Relaxed structures: Y4TaN5

In Y4TaN5, one N atom in 20 (6-fold site) was replaced by O or As. All runs used one cell of 40 atoms, in which the atoms and the lattice relaxed.

Y4TaN5 (I4), relaxed in HSE06:
{"group": "I4", "cell": {"a": 7.48, "c": 4.838}, "sites": [["N", "2a", 0, 0, 0.048], ["N", "8c", 0.0926, 0.2763, 0.4972], ["Ta", "2a", 0, 0, 0.4617], ["Y", "8c", 0.1013, 0.3015, 0.0006]]}

O substituting for N (6-fold site) in Y4TaN5 (I4), 1 in 20, relaxed in r2SCAN:
40
Lattice="-0.0092 -7.4987 -4.8283 -0.0037 -7.4967 4.8251 -7.5249 -0.0075 -4.831" pbc="T T T"
N -6.83 -9.594 -7.243
O -5.294 -6.747 -7.224
N -7.523 -7.503 -5.149
Y -6.789 -9.726 -4.852
N -5.846 -11.944 -4.81
N -4.491 -9.163 -4.827
Y -2.27 -8.259 -4.836
Y -5.287 -6.759 -4.812
N -3.092 -5.827 -4.828
N -5.845 -4.471 -4.83
Y -6.772 -2.259 -4.819
Ta -3.771 -11.248 -4.66
Ta -3.765 -3.749 -4.662
N -3.776 -11.26 -2.643
N -3.774 -3.735 -2.637
Ta -0.169 -7.555 -2.454
Y -2.958 -13.498 -2.411
Y -6.031 -11.973 -2.422
Y -1.506 -10.52 -2.423
N -6.824 -9.611 -2.401
Y -4.523 -8.988 -2.411
N -2.124 -8.208 -2.407
N -5.431 -6.799 -2.396
Y -3.03 -5.991 -2.423
N -0.708 -5.407 -2.412
Y -6.039 -4.512 -2.413
Y -1.497 -2.992 -2.411
Y -4.5 -1.504 -2.421
Ta -7.527 -7.512 -2.148
Y -0.768 -12.745 0.014
N -1.69 -10.544 0.007
N -4.461 -9.158 0.021
Y -2.243 -8.247 0
Y -5.261 -6.749 -0.012
N -3.063 -5.834 0.016
Y -0.748 -5.277 -0.03
N -1.694 -3.074 0.007
N -0.008 -0.002 -0.006
N -2.127 -8.201 2.423
N -0.701 -5.416 2.427

O substituting for N (6-fold site) in Y4TaN5 (I4), 1 in 20, relaxed in PBEsol:
40
Lattice="-0.0073 -7.4441 -4.7809 -0.0039 -7.4432 4.7795 -7.4669 -0.0061 -4.7828" pbc="T T T"
N -6.777 -9.513 -7.171
O -5.277 -6.704 -7.153
N -7.466 -7.448 -5.066
N -5.809 -11.862 -4.763
Y -6.735 -9.664 -4.799
N -4.455 -9.089 -4.778
Y -2.255 -8.196 -4.788
Y -5.238 -6.709 -4.766
N -3.06 -5.795 -4.779
N -5.806 -4.437 -4.782
Y -6.719 -2.245 -4.773
Ta -3.741 -11.166 -4.639
Ta -3.735 -3.721 -4.634
N -3.745 -11.177 -2.589
N -3.743 -3.708 -2.579
Y -2.943 -13.397 -2.389
Y -5.98 -11.886 -2.397
Y -1.496 -10.444 -2.398
N -6.771 -9.535 -2.376
Y -4.482 -8.927 -2.388
N -2.1 -8.147 -2.38
Ta -0.152 -7.494 -2.39
N -5.39 -6.75 -2.374
Y -3.01 -5.946 -2.396
N -0.699 -5.377 -2.388
Y -5.988 -4.475 -2.389
Y -1.488 -2.975 -2.388
Y -4.462 -1.493 -2.396
Ta -7.468 -7.457 -2.164
Y -0.759 -12.649 0.012
N -1.671 -10.468 0.008
N -4.433 -9.086 0.021
Y -2.233 -8.187 0.003
Y -5.218 -6.701 -0.01
N -3.038 -5.799 0.017
Y -0.743 -5.229 -0.023
N -1.669 -3.044 0.007
N -2.102 -8.142 2.403
N -0.697 -5.38 2.403
N -0.01 -7.446 4.731

O substituting for N (6-fold site) in Y4TaN5 (I4), 1 in 20, relaxed in HSE06:
40
Lattice="-0.0095 -7.4759 -4.8044 -0.0023 -7.4725 4.7991 -7.5017 -0.0076 -4.8073" pbc="T T T"
N -6.806 -9.569 -7.206
O -5.286 -6.729 -7.19
N -7.499 -7.48 -5.087
N -5.82 -11.905 -4.789
Y -6.771 -9.688 -4.826
N -4.476 -9.139 -4.805
Y -2.256 -8.229 -4.816
N -0.018 -7.478 -4.763
Y -5.278 -6.742 -4.784
N -3.087 -5.803 -4.805
N -5.818 -4.456 -4.808
Y -6.757 -2.244 -4.799
Ta -3.758 -11.212 -4.646
Ta -3.753 -3.737 -4.642
N -3.764 -11.225 -2.629
N -3.763 -3.724 -2.62
Ta -0.162 -7.53 -2.497
Y -2.944 -13.455 -2.4
Y -6.013 -11.931 -2.414
Y -1.5 -10.487 -2.414
N -6.797 -9.597 -2.396
Y -4.511 -8.96 -2.401
N -2.115 -8.182 -2.4
N -5.401 -6.772 -2.389
Y -3.019 -5.974 -2.413
N -0.706 -5.386 -2.398
Y -6.021 -4.499 -2.4
Y -1.492 -2.981 -2.398
Y -4.485 -1.499 -2.41
Ta -7.503 -7.489 -2.139
Y -0.763 -12.714 0.009
N -1.689 -10.512 0.004
N -4.442 -9.135 0.018
Y -2.227 -8.218 -0.001
Y -5.25 -6.731 -0.018
N -3.055 -5.813 0.014
Y -0.742 -5.269 -0.028
N -1.693 -3.068 0.005
N -2.134 -8.179 2.402
N -0.703 -5.382 2.409

As substituting for N (6-fold site) in Y4TaN5 (I4), 1 in 20, relaxed in r2SCAN:
40
Lattice="0.0103 -7.5817 -4.9295 -0.0179 -7.5908 4.9438 -7.5671 0.0007 -4.9148" pbc="T T T"
As -5.424 -6.874 -7.444
N -6.898 -9.734 -7.329
Y -2.269 -8.357 -4.953
N -5.852 -12.05 -4.931
Y -6.805 -9.868 -4.915
N -4.457 -9.315 -4.884
N -3.053 -5.885 -4.911
N -5.879 -4.457 -4.884
Y -6.786 -2.226 -4.886
Y -5.279 -6.788 -4.793
Ta -3.78 -11.379 -4.671
Ta -3.769 -3.81 -4.737
N -3.757 -3.849 -2.762
N -3.786 -11.363 -2.706
Y -2.891 -13.633 -2.453
Y -4.536 -9.081 -2.458
N -5.477 -6.877 -2.473
Y -2.996 -6.075 -2.466
Y -6.094 -4.549 -2.47
Y -1.488 -3.038 -2.47
Y -6.122 -11.946 -2.427
Y -1.5 -10.609 -2.434
N -6.88 -9.664 -2.417
N -2.151 -8.311 -2.429
N -0.743 -5.479 -2.407
Y -4.486 -1.696 -2.414
Ta -0.204 -7.642 -2.1
Y -5.273 -6.771 -0.187
N -0.06 -7.598 -0.101
Y -0.744 -12.908 0.028
N -1.699 -10.704 0.035
N -4.487 -9.348 0.006
N -3.085 -5.845 0.021
Y -0.776 -5.275 0.002
N -1.701 -3.078 0.034
Y -2.333 -8.387 0.067
N -2.108 -8.319 2.496
N -0.688 -5.434 2.495
Ta -0.02 -7.627 2.571
N -0.027 -7.588 4.564

As substituting for N (6-fold site) in Y4TaN5 (I4), 1 in 20, relaxed in PBEsol:
40
Lattice="0.0099 -7.5228 -4.8741 -0.0177 -7.5315 4.8876 -7.5111 0.0005 -4.8595" pbc="T T T"
As -5.379 -6.818 -7.359
N -6.845 -9.648 -7.247
N -5.817 -11.963 -4.87
Y -6.757 -9.791 -4.855
Y -2.248 -8.285 -4.897
N -3.028 -5.848 -4.857
N -4.428 -9.235 -4.829
N -5.839 -4.425 -4.836
Y -6.746 -2.203 -4.834
Y -5.24 -6.742 -4.738
Ta -3.742 -3.78 -4.708
Ta -3.75 -11.293 -4.634
N -3.758 -11.277 -2.65
N -3.728 -3.82 -2.716
Y -2.872 -13.525 -2.426
Y -6.074 -11.851 -2.398
Y -1.491 -10.532 -2.406
N -6.83 -9.597 -2.393
Y -4.502 -9.015 -2.431
N -2.143 -8.249 -2.401
N -5.429 -6.82 -2.447
Y -2.978 -6.025 -2.438
N -0.734 -5.435 -2.384
Y -6.042 -4.507 -2.443
Y -1.481 -3.018 -2.441
Y -4.449 -1.683 -2.389
Ta -0.201 -7.587 -2.084
Y -5.241 -6.729 -0.187
N -0.057 -7.538 -0.07
Y -0.731 -12.812 0.025
N -1.681 -10.618 0.034
N -4.46 -9.261 0.005
N -3.061 -5.811 0.02
Y -0.764 -5.235 0.007
N -1.683 -3.052 0.032
Y -2.317 -8.316 0.067
N -2.102 -8.257 2.467
Ta -0.021 -7.557 2.506
N -0.68 -5.39 2.466
N -0.027 -7.527 4.525

As substituting for N (6-fold site) in Y4TaN5 (I4), 1 in 20, relaxed in HSE06:
40
Lattice="0.0132 -7.5672 -4.8964 -0.0128 -7.5733 4.9058 -7.541 0.0032 -4.8809" pbc="T T T"
As -5.414 -6.86 -7.393
N -6.861 -9.745 -7.287
N -5.815 -12.029 -4.904
Y -6.791 -9.823 -4.877
N -4.427 -9.31 -4.852
Y -2.215 -8.328 -4.935
N -3.03 -5.859 -4.881
N -5.84 -4.44 -4.859
Y -6.774 -2.176 -4.855
Y -5.281 -6.783 -4.755
Ta -3.751 -3.797 -4.709
Ta -3.766 -11.361 -4.647
N -3.768 -11.343 -2.697
N -3.745 -3.835 -2.75
N -5.381 -6.841 -2.462
Y -6.07 -4.531 -2.457
Y -1.484 -3.03 -2.453
Y -2.878 -13.612 -2.442
Y -6.101 -11.92 -2.401
Y -1.485 -10.585 -2.411
N -6.842 -9.679 -2.413
Y -4.51 -9.06 -2.448
N -2.154 -8.291 -2.435
Y -2.975 -6.059 -2.439
N -0.748 -5.415 -2.393
Y -4.461 -1.679 -2.396
Ta -0.2 -7.643 -2.02
Y -5.301 -6.775 -0.205
Y -0.721 -12.92 0.022
N -1.698 -10.693 0.034
N -4.471 -9.337 -0.011
N -3.089 -5.815 0.016
Y -0.766 -5.29 0.01
N -1.697 -3.065 0.025
Y -2.291 -8.359 0.064
N -0.036 -7.577 0.101
Ta -0.025 -7.616 2.337
N -2.145 -8.321 2.473
N -0.697 -5.375 2.476
N -0.025 -7.573 4.546
